Relaxed structures: Sn5SiC6

In Sn5SiC6, every Sn atom was replaced by Ti, Nb or Ta. Each began in the structure of Sn5SiC6, and the atoms and the lattice relaxed within its symmetry.

Sn5SiC6 (P31m), relaxed in LDA (SIESTA):
{"group": "P31m", "cell": {"a": 6.001, "c": 5.682}, "sites": [["C", "1a", 0, 0, 0.3341], ["C", "2b", "1/3", "2/3", 0.3818], ["C", "3c", 0, 0.2995, 0.8843], ["Si", "1a", 0, 0, 0.9992], ["Sn", "2b", "1/3", "2/3", 0.0008], ["Sn", "3c", 0, 0.323, 0.4995]]}

Ti5SiC6 (P31m), relaxed in PBEsol (GPAW):
{"group": "P31m", "cell": {"a": 6.109, "c": 4.266}, "sites": [["C", "1a", 0, 0, 0.4228], ["C", "2b", "1/3", "2/3", 0.4354], ["C", "3c", 0, 0.3171, 0.9349], ["Si", "1a", 0, 0, 0.9435], ["Ti", "2b", "1/3", "2/3", 0.941], ["Ti", "3c", 0, 0.3262, 0.442]]}

Ti5SiC6 (P31m), relaxed in LDA (SIESTA):
{"group": "P31m", "cell": {"a": 6.074, "c": 4.235}, "sites": [["C", "1a", 0, 0, 0.4271], ["C", "2b", "1/3", "2/3", 0.4362], ["C", "3c", 0, 0.3182, 0.9358], ["Si", "1a", 0, 0, 0.9415], ["Ti", "2b", "1/3", "2/3", 0.9399], ["Ti", "3c", 0, 0.3265, 0.4406]]}

Nb5SiC6 (P31m), relaxed in r2SCAN (VASP):
{"group": "P31m", "cell": {"a": 6.262, "c": 4.476}, "sites": [["C", "1a", 0, 0, 0.4213], ["C", "2b", "1/3", "2/3", 0.4378], ["C", "3c", 0, 0.3018, 0.933], ["Nb", "2b", "1/3", "2/3", 0.936], ["Nb", "3c", 0, 0.3289, 0.435], ["Si", "1a", 0, 0, 0.977]]}

Nb5SiC6 (P31m), relaxed in PBEsol (GPAW):
{"group": "P31m", "cell": {"a": 6.23, "c": 4.429}, "sites": [["C", "1a", 0, 0, 0.4273], ["C", "2b", "1/3", "2/3", 0.4375], ["C", "3c", 0, 0.3041, 0.9341], ["Nb", "2b", "1/3", "2/3", 0.9363], ["Nb", "3c", 0, 0.3293, 0.4355], ["Si", "1a", 0, 0, 0.9663]]}

Nb5SiC6 (P31m), relaxed in LDA (SIESTA):
{"group": "P31m", "cell": {"a": 6.22, "c": 4.415}, "sites": [["C", "1a", 0, 0, 0.4274], ["C", "2b", "1/3", "2/3", 0.4374], ["C", "3c", 0, 0.3038, 0.9345], ["Nb", "2b", "1/3", "2/3", 0.9362], ["Nb", "3c", 0, 0.3295, 0.4356], ["Si", "1a", 0, 0, 0.9653]]}

Ta5SiC6 (P31m), relaxed in PBEsol (GPAW):
{"group": "P31m", "cell": {"a": 6.244, "c": 4.422}, "sites": [["C", "1a", 0, 0, 0.4263], ["C", "2b", "1/3", "2/3", 0.4375], ["C", "3c", 0, 0.3035, 0.9338], ["Si", "1a", 0, 0, 0.968], ["Ta", "2b", "1/3", "2/3", 0.9365], ["Ta", "3c", 0, 0.3302, 0.4354]]}

Ta5SiC6 (P31m), relaxed in LDA (SIESTA):
{"group": "P31m", "cell": {"a": 6.207, "c": 4.385}, "sites": [["C", "1a", 0, 0, 0.4273], ["C", "2b", "1/3", "2/3", 0.4374], ["C", "3c", 0, 0.3045, 0.9342], ["Si", "1a", 0, 0, 0.9656], ["Ta", "2b", "1/3", "2/3", 0.9364], ["Ta", "3c", 0, 0.3302, 0.4356]]}

Ti5SiC6 (P31m), held on the lattice of Sn5SiC6, relaxed in r2SCAN (VASP):
{"group": "P31m", "cell": {"a": 6.031, "c": 5.698}, "sites": [["C", "1a", 0, 0, 0.356], ["C", "2b", "1/3", "2/3", 0.3824], ["C", "3c", 0, 0.3159, 0.8867], ["Si", "1a", 0, 0, 0.0023], ["Ti", "2b", "1/3", "2/3", 0.9957], ["Ti", "3c", 0, 0.3298, 0.4918]]}

Ti5SiC6 (P31m), held on the lattice of Sn5SiC6, relaxed in PBEsol (GPAW):
{"group": "P31m", "cell": {"a": 6.009, "c": 5.675}, "sites": [["C", "1a", 0, 0, 0.3581], ["C", "2b", "1/3", "2/3", 0.3819], ["C", "3c", 0, 0.3175, 0.8867], ["Si", "1a", 0, 0, 0.0023], ["Ti", "2b", "1/3", "2/3", 0.9955], ["Ti", "3c", 0, 0.3303, 0.4915]]}

Ti5SiC6 (P31m), held on the lattice of Sn5SiC6, relaxed in LDA (SIESTA):
{"group": "P31m", "cell": {"a": 6.002, "c": 5.678}, "sites": [["C", "1a", 0, 0, 0.3598], ["C", "2b", "1/3", "2/3", 0.3815], ["C", "3c", 0, 0.3193, 0.8858], ["Si", "1a", 0, 0, 0.0026], ["Ti", "2b", "1/3", "2/3", 0.9957], ["Ti", "3c", 0, 0.3309, 0.4919]]}
